Relaxed structures: SnSSe

In SnSSe, one Sn atom in 8 was replaced by In or Bi. All runs used one cell of 24 atoms, in which the atoms and the lattice relaxed.

In substituting for Sn in SnSSe (I41md), 1 in 8, relaxed in r2SCAN (VASP):
24
Lattice="0 -7.4047 0 -7.6597 0 -0.0282 -0.0401 0 -10.7448" pbc="T T T"
Sn -5.824 0 -9.458
S -0.045 -5.624 -9.367
Se -3.87 -5.506 -9.417
Se -3.87 -1.899 -9.417
S -0.045 -1.781 -9.367
Sn -1.922 0 -9.439
S -5.914 -3.702 -6.759
Se -5.754 0 -6.766
Sn -0.035 -5.526 -6.746
S -1.866 -3.702 -6.671
Sn -0.035 -1.879 -6.746
Se -1.977 0 -6.747
In -5.669 -3.702 -4.105
Sn -1.987 -3.702 -4.052
Se -0.037 -5.609 -4.049
S -3.79 -5.516 -3.979
S -3.79 -1.888 -3.979
Se -0.037 -1.796 -4.049
Sn -3.832 -5.551 -1.387
Se -5.757 -3.702 -1.352
Se -1.866 -3.702 -1.352
Sn -3.832 -1.854 -1.387
S -5.64 0 -1.312
S -2.023 0 -1.289

In substituting for Sn in SnSSe (I41md), 1 in 8, relaxed in PBEsol (GPAW):
24
Lattice="0 -7.3032 0 -7.5793 0 -0.0246 -0.0351 0 -10.6372" pbc="T T T"
Sn -5.756 0 -9.364
S -0.044 -5.52 -9.285
Se -3.829 -5.39 -9.307
Se -3.829 -1.913 -9.307
S -0.044 -1.783 -9.285
Sn -1.906 0 -9.343
Sn -0.031 -5.458 -6.675
S -5.823 -3.652 -6.7
Sn -0.031 -1.845 -6.675
Se -5.651 0 -6.682
Se -1.99 0 -6.66
S -1.865 -3.652 -6.617
In -5.612 -3.652 -4.066
Se -0.027 -5.578 -3.989
S -3.749 -5.465 -3.955
Sn -1.951 -3.652 -4.01
S -3.749 -1.838 -3.955
Se -0.027 -1.725 -3.989
Sn -3.794 -5.471 -1.374
Sn -3.794 -1.832 -1.374
Se -5.737 -3.652 -1.329
Se -1.81 -3.652 -1.321
S -5.607 0 -1.316
S -1.98 0 -1.292

In substituting for Sn in SnSSe (I41md), 1 in 8, relaxed in LDA (CP2K):
24
Lattice="0 -7.2606 0 -7.4997 0 -0.0206 -0.0295 0 -10.5235" pbc="T T T"
Sn -5.688 0 -9.26
S -0.042 -5.482 -9.191
Se -3.787 -5.357 -9.201
Se -3.787 -1.904 -9.201
S -0.042 -1.778 -9.191
Sn -1.891 0 -9.238
Sn -0.022 -5.429 -6.6
S -5.746 -3.63 -6.636
S -1.847 -3.63 -6.551
Sn -0.022 -1.832 -6.6
Se -5.579 0 -6.6
Se -1.967 0 -6.577
In -5.545 -3.63 -4.028
Sn -1.922 -3.63 -3.964
Se -0.021 -5.553 -3.937
S -3.706 -5.441 -3.922
S -3.706 -1.819 -3.922
Se -0.021 -1.707 -3.937
Sn -3.759 -5.439 -1.356
Sn -3.759 -1.821 -1.356
Se -5.685 -3.63 -1.304
Se -1.791 -3.63 -1.299
S -5.562 0 -1.311
S -1.954 0 -1.285

Bi substituting for Sn in SnSSe (I41md), 1 in 8, relaxed in r2SCAN (VASP):
24
Lattice="0 -7.5445 0 -7.6411 0 -0.0771 -0.109 0 -10.782" pbc="T T T"
Se -3.927 -5.63 -9.473
Se -3.927 -1.915 -9.473
Sn -5.853 0 -9.53
Sn -2 0 -9.48
S -0.11 -5.762 -9.413
S -0.11 -1.783 -9.413
S -5.993 -3.772 -6.942
Sn -0.113 -5.636 -6.81
Sn -0.113 -1.909 -6.81
Se -5.828 0 -6.837
Se -2.035 0 -6.785
S -1.916 -3.772 -6.687
Se -0.13 -5.764 -4.088
Bi -5.76 -3.772 -4.117
Sn -1.951 -3.772 -4.071
Se -0.13 -1.781 -4.088
S -3.727 -5.635 -3.989
S -3.727 -1.909 -3.989
Sn -3.784 -5.672 -1.382
Se -1.861 -3.772 -1.371
Sn -3.784 -1.873 -1.382
S -5.586 0 -1.351
Se -5.72 -3.772 -1.301
S -1.992 0 -1.298

Bi substituting for Sn in SnSSe (I41md), 1 in 8, relaxed in PBEsol (GPAW):
24
Lattice="0 -7.4622 0 -7.5559 0 -0.0739 -0.1045 0 -10.662" pbc="T T T"
Sn -5.78 0 -9.424
Sn -1.977 0 -9.373
S -0.102 -5.675 -9.323
Se -3.881 -5.536 -9.349
Se -3.881 -1.927 -9.349
S -0.102 -1.787 -9.323
S -5.889 -3.731 -6.867
Sn -0.103 -5.581 -6.73
Sn -0.103 -1.882 -6.73
Se -5.722 0 -6.74
Se -2.037 0 -6.687
S -1.908 -3.731 -6.634
Bi -5.707 -3.731 -4.065
Se -0.134 -5.741 -4.022
S -3.694 -5.594 -3.967
Sn -1.928 -3.731 -4.034
S -3.694 -1.868 -3.967
Se -0.134 -1.721 -4.022
Sn -3.745 -5.606 -1.371
Sn -3.745 -1.857 -1.371
S -5.546 0 -1.355
Se -5.69 -3.731 -1.255
Se -1.807 -3.731 -1.344
S -1.951 0 -1.304

Bi substituting for Sn in SnSSe (I41md), 1 in 8, relaxed in LDA (CP2K):
24
Lattice="0 -7.382 0 -7.5015 0 -0.0768 -0.1088 0 -10.5582" pbc="T T T"
Se -3.862 -5.469 -9.253
Se -3.862 -1.913 -9.253
Sn -5.752 0 -9.336
Sn -1.967 0 -9.28
S -0.111 -5.6 -9.24
S -0.111 -1.782 -9.24
S -5.846 -3.691 -6.834
Sn -0.107 -5.521 -6.661
Sn -0.107 -1.861 -6.661
Se -5.682 0 -6.676
S -1.908 -3.691 -6.575
Se -2.033 0 -6.618
Se -0.132 -5.688 -3.975
Bi -5.663 -3.691 -4.034
Sn -1.912 -3.691 -3.987
Se -0.132 -1.694 -3.975
S -3.652 -5.557 -3.934
S -3.652 -1.825 -3.934
Sn -3.718 -5.543 -1.359
Sn -3.718 -1.839 -1.359
S -5.517 0 -1.352
Se -1.791 -3.691 -1.321
S -1.929 0 -1.293
Se -5.654 -3.691 -1.239
